Au8Zn2Ga (C2/m)

This crystal was modelled from Au8Zn2In (C2/m) by replacing In by Ga.

The geometry is from r2SCAN (500 eV cutoff) under symmetry constraints. Values from PBEsol and the machine-learned potential MACE-MPA-0 follow a separate relaxation.

Computing times, on virtual CPUs of a shared AMD EPYC server
Method | k-points | One run
r2SCAN | 7×5×7 | 2.3 min on 1 CPU
PBEsol | 7×5×7 | 98 s on 1 CPU
r2SCAN+SOC | 7×5×7 | 2.3 min on 4 CPUs
HSE06 | 7×5×7 | 83 s on 12 CPUs
MACE-MPA-0 | n/a | under 1 s on 1 CPU
One run is the wall time to compute the 11-atom cell from scratch, at fixed geometry with those k-points, plus any analysis of its bands, orbitals and charges, which differs between methods.

The density of states is a broadened average over interpolated bands, and can be 20% or more from the value at the Fermi level itself.

The crystal is monoclinic (C2/m). Its primitive cell in fractional coordinates:
a, b, c = 4.036, 6.511, 7.618 Å; α, β, γ = 104.33°, 105.36°, 90°
Zn 0.2959 0.3228 0.5919
Zn 0.7041 0.6772 0.4081
Ga 0 0 0
Au 0.0997 0.4682 0.1994
Au 0.9003 0.5318 0.8006
Au 0.1679 0.9361 0.3357
Au 0.8321 0.0639 0.6643
Au 0.3269 0.7473 0.6539
Au 0.6731 0.2527 0.3461
Au 0.4728 0.2526 0.9455
Au 0.5272 0.7474 0.0545

Property | Method and value
Formation energy (eV/atom) | r2SCAN gives −0.126, PBEsol gives −0.137, MACE-MPA-0 gives −0.129
Volume per atom (Å³) | r2SCAN gives 16.96, PBEsol gives 16.34, MACE-MPA-0 gives 17.48
Bulk modulus (GPa) | MACE-MPA-0 gives 103
Density of states within 0.4 eV of E_F (states/eV per atom) | r2SCAN gives 0.27, PBEsol gives 0.28

It has no band gap in r2SCAN. It has none in HSE06 either.

At 0 K, MACE-MPA-0 finds no imaginary vibration in a supercell of 44 atoms.